Relaxed structures: YTaN2O

In YTaN2O at 10 GPa, every Y atom was replaced by Al, Sc or Lu. Each began in the structure of YTaN2O, and the atoms and the lattice relaxed at 10 GPa within its symmetry.

YTaN2O (P4mm), at 10 GPa, relaxed in HSE12s+SOC (our DFT code):
{"group": "P4mm", "cell": {"a": 3.919, "c": 4.064}, "sites": [["N", "2c", 0, 0.5, 0.3464], ["O", "1b", 0.5, 0.5, 0.8961], ["Ta", "1b", 0.5, 0.5, 0.4397], ["Y", "1a", 0, 0, 0.0425]]}

AlTaN2O (P4mm), at 10 GPa, relaxed in HSE06 (our DFT code):
{"group": "P4mm", "cell": {"a": 3.79, "c": 4.423}, "sites": [["Al", "1a", 0, 0, 0.2019], ["N", "2c", 0, 0.5, 0.2921], ["O", "1b", 0.5, 0.5, 0.8426], ["Ta", "1b", 0.5, 0.5, 0.4425]]}

AlTaN2O (P4mm), at 10 GPa, relaxed in PBEsol (GPAW):
{"group": "P4mm", "cell": {"a": 3.83, "c": 4.237}, "sites": [["Al", "1a", 0, 0, 0.1973], ["N", "2c", 0, 0.5, 0.2908], ["O", "1b", 0.5, 0.5, 0.8574], ["Ta", "1b", 0.5, 0.5, 0.4348]]}

AlTaN2O (P4mm), at 10 GPa, relaxed in r2SCAN (our DFT code):
{"group": "P4mm", "cell": {"a": 3.797, "c": 4.398}, "sites": [["Al", "1a", 0, 0, 0.2008], ["N", "2c", 0, 0.5, 0.2914], ["O", "1b", 0.5, 0.5, 0.8458], ["Ta", "1b", 0.5, 0.5, 0.4418]]}

AlTaN2O (P4mm), at 10 GPa, relaxed in HSE12s+SOC (our DFT code):
{"group": "P4mm", "cell": {"a": 3.783, "c": 4.397}, "sites": [["Al", "1a", 0, 0, 0.2022], ["N", "2c", 0, 0.5, 0.2924], ["O", "1b", 0.5, 0.5, 0.8427], ["Ta", "1b", 0.5, 0.5, 0.4413]]}

ScTaN2O (P4mm), at 10 GPa, relaxed in HSE06 (our DFT code):
{"group": "P4mm", "cell": {"a": 3.819, "c": 4.305}, "sites": [["N", "2c", 0, 0.5, 0.321], ["O", "1b", 0.5, 0.5, 0.8748], ["Sc", "1a", 0, 0, 0.1048], ["Ta", "1b", 0.5, 0.5, 0.4495]]}

ScTaN2O (P4mm), at 10 GPa, relaxed in PBEsol (GPAW):
{"group": "P4mm", "cell": {"a": 3.829, "c": 4.209}, "sites": [["N", "2c", 0, 0.5, 0.3203], ["O", "1b", 0.5, 0.5, 0.8851], ["Sc", "1a", 0, 0, 0.0989], ["Ta", "1b", 0.5, 0.5, 0.4466]]}

ScTaN2O (P4mm), at 10 GPa, relaxed in r2SCAN (our DFT code):
{"group": "P4mm", "cell": {"a": 3.823, "c": 4.29}, "sites": [["N", "2c", 0, 0.5, 0.3216], ["O", "1b", 0.5, 0.5, 0.878], ["Sc", "1a", 0, 0, 0.1003], ["Ta", "1b", 0.5, 0.5, 0.4497]]}

ScTaN2O (P4mm), at 10 GPa, relaxed in HSE12s+SOC (our DFT code):
{"group": "P4mm", "cell": {"a": 3.818, "c": 4.271}, "sites": [["N", "2c", 0, 0.5, 0.3219], ["O", "1b", 0.5, 0.5, 0.8753], ["Sc", "1a", 0, 0, 0.1043], ["Ta", "1b", 0.5, 0.5, 0.4477]]}

LuTaN2O (P4mm), at 10 GPa, relaxed in HSE06 (our DFT code):
{"group": "P4mm", "cell": {"a": 3.903, "c": 4.126}, "sites": [["Lu", "1a", 0, 0, 0.061], ["N", "2c", 0, 0.5, 0.3383], ["O", "1b", 0.5, 0.5, 0.891], ["Ta", "1b", 0.5, 0.5, 0.4424]]}

LuTaN2O (P4mm), at 10 GPa, relaxed in PBEsol (GPAW):
{"group": "P4mm", "cell": {"a": 3.89, "c": 4.114}, "sites": [["Lu", "1a", 0, 0, 0.0601], ["N", "2c", 0, 0.5, 0.3354], ["O", "1b", 0.5, 0.5, 0.8961], ["Ta", "1b", 0.5, 0.5, 0.4439]]}

LuTaN2O (P4mm), at 10 GPa, relaxed in r2SCAN (our DFT code):
{"group": "P4mm", "cell": {"a": 3.895, "c": 4.146}, "sites": [["Lu", "1a", 0, 0, 0.0617], ["N", "2c", 0, 0.5, 0.3367], ["O", "1b", 0.5, 0.5, 0.8916], ["Ta", "1b", 0.5, 0.5, 0.4443]]}

LuTaN2O (P4mm), at 10 GPa, relaxed in HSE12s+SOC (our DFT code):
{"group": "P4mm", "cell": {"a": 3.898, "c": 4.103}, "sites": [["Lu", "1a", 0, 0, 0.0596], ["N", "2c", 0, 0.5, 0.3395], ["O", "1b", 0.5, 0.5, 0.8914], ["Ta", "1b", 0.5, 0.5, 0.4412]]}
